Relaxed structures: MgCd4Se2Te3

A uniaxial stress strained MgCd4Se2Te3 along [110]. Positive strain is tensile. Indices refer to the conventional cell of the ordered crystal (I-4m2). The atoms and the rest of the lattice relaxed, so that the only stress is the imposed one.

MgCd4Se2Te3 (I-4m2), relaxed in LDA (CP2K):
{"group": "I-4m2", "cell": {"a": 4.457, "c": 30.88}, "sites": [["Cd", "4e", 0, 0, 0.1962], ["Cd", "4e", 0, 0, 0.4111], ["Mg", "2a", 0, 0, 0], ["Se", "4f", 0, 0.5, 0.5427], ["Te", "2d", 0, 0.5, 0.75], ["Te", "4f", 0, 0.5, 0.1426]]}

MgCd4Se2Te3 (I-4m2), -1.5% uniaxial strain along [110], relaxed in PBEsol (VASP):
{"group": "F222", "cell": {"a": 6.248, "b": 6.377, "c": 31.266}, "sites": [["Cd", "8g", 0, 0, 0.1962], ["Cd", "8g", 0, 0, 0.4112], ["Mg", "4a", 0, 0, 0], ["Se", "8h", 0.25, 0.25, 0.5422], ["Te", "4d", 0.25, 0.25, 0.75], ["Te", "8h", 0.25, 0.25, 0.1425]]}

MgCd4Se2Te3 (I-4m2), -1.5% uniaxial strain along [110], relaxed in LDA (CP2K):
{"group": "F222", "cell": {"a": 6.209, "b": 6.338, "c": 31.101}, "sites": [["Cd", "8g", 0, 0, 0.1963], ["Cd", "8g", 0, 0, 0.4109], ["Mg", "4a", 0, 0, 0], ["Se", "8h", 0.25, 0.25, 0.5428], ["Te", "4d", 0.25, 0.25, 0.75], ["Te", "8h", 0.25, 0.25, 0.1427]]}

MgCd4Se2Te3 (I-4m2), -0.75% uniaxial strain along [110], relaxed in PBEsol (VASP):
{"group": "F222", "cell": {"a": 6.296, "b": 6.36, "c": 31.15}, "sites": [["Cd", "8g", 0, 0, 0.1961], ["Cd", "8g", 0, 0, 0.4113], ["Mg", "4a", 0, 0, 0], ["Se", "8h", 0.25, 0.25, 0.5421], ["Te", "4d", 0.25, 0.25, 0.75], ["Te", "8h", 0.25, 0.25, 0.1424]]}

MgCd4Se2Te3 (I-4m2), -0.75% uniaxial strain along [110], relaxed in LDA (CP2K):
{"group": "F222", "cell": {"a": 6.256, "b": 6.321, "c": 30.99}, "sites": [["Cd", "8g", 0, 0, 0.1962], ["Cd", "8g", 0, 0, 0.411], ["Mg", "4a", 0, 0, 0], ["Se", "8h", 0.25, 0.25, 0.5428], ["Te", "4d", 0.25, 0.25, 0.75], ["Te", "8h", 0.25, 0.25, 0.1427]]}

MgCd4Se2Te3 (I-4m2), +0.75% uniaxial strain along [110], relaxed in PBEsol (VASP):
{"group": "F222", "cell": {"a": 6.327, "b": 6.391, "c": 30.916}, "sites": [["Cd", "8g", 0, 0, 0.1961], ["Cd", "8g", 0, 0, 0.4115], ["Mg", "4a", 0, 0, 0], ["Se", "8h", 0.25, 0.25, 0.0419], ["Te", "4c", 0.25, 0.25, 0.25], ["Te", "8h", 0.25, 0.25, 0.6423]]}

MgCd4Se2Te3 (I-4m2), +0.75% uniaxial strain along [110], relaxed in LDA (CP2K):
{"group": "F222", "cell": {"a": 6.287, "b": 6.351, "c": 30.769}, "sites": [["Cd", "8g", 0, 0, 0.1962], ["Cd", "8g", 0, 0, 0.4112], ["Mg", "4a", 0, 0, 0], ["Se", "8h", 0.25, 0.25, 0.0426], ["Te", "4c", 0.25, 0.25, 0.25], ["Te", "8h", 0.25, 0.25, 0.6425]]}

MgCd4Se2Te3 (I-4m2), +1.5% uniaxial strain along [110], relaxed in PBEsol (VASP):
{"group": "F222", "cell": {"a": 6.312, "b": 6.439, "c": 30.798}, "sites": [["Cd", "8g", 0, 0, 0.196], ["Cd", "8g", 0, 0, 0.4116], ["Mg", "4a", 0, 0, 0], ["Se", "8h", 0.25, 0.25, 0.0418], ["Te", "4c", 0.25, 0.25, 0.25], ["Te", "8h", 0.25, 0.25, 0.6422]]}

MgCd4Se2Te3 (I-4m2), +1.5% uniaxial strain along [110], relaxed in LDA (CP2K):
{"group": "F222", "cell": {"a": 6.27, "b": 6.398, "c": 30.659}, "sites": [["Cd", "8g", 0, 0, 0.1961], ["Cd", "8g", 0, 0, 0.4113], ["Mg", "4a", 0, 0, 0], ["Se", "8h", 0.25, 0.25, 0.0426], ["Te", "4c", 0.25, 0.25, 0.25], ["Te", "8h", 0.25, 0.25, 0.6425]]}

MgCd4Se2Te3 (I-4m2), +1.5% uniaxial strain along [110], other dimensions held, relaxed in PBEsol (VASP):
{"group": "F222", "cell": {"a": 6.344, "b": 6.439, "c": 31.033}, "sites": [["Cd", "8g", 0, 0, 0.1961], ["Cd", "8g", 0, 0, 0.4114], ["Mg", "4a", 0, 0, 0], ["Se", "8h", 0.25, 0.25, 0.042], ["Te", "4c", 0.25, 0.25, 0.25], ["Te", "8h", 0.25, 0.25, 0.6423]]}

MgCd4Se2Te3 (I-4m2), +1.5% uniaxial strain along [110], other dimensions held, relaxed in LDA (CP2K):
{"group": "F222", "cell": {"a": 6.303, "b": 6.398, "c": 30.88}, "sites": [["Cd", "8g", 0, 0, 0.1962], ["Cd", "8g", 0, 0, 0.411], ["Mg", "4a", 0, 0, 0], ["Se", "8h", 0.25, 0.25, 0.0428], ["Te", "4c", 0.25, 0.25, 0.25], ["Te", "8h", 0.25, 0.25, 0.6426]]}
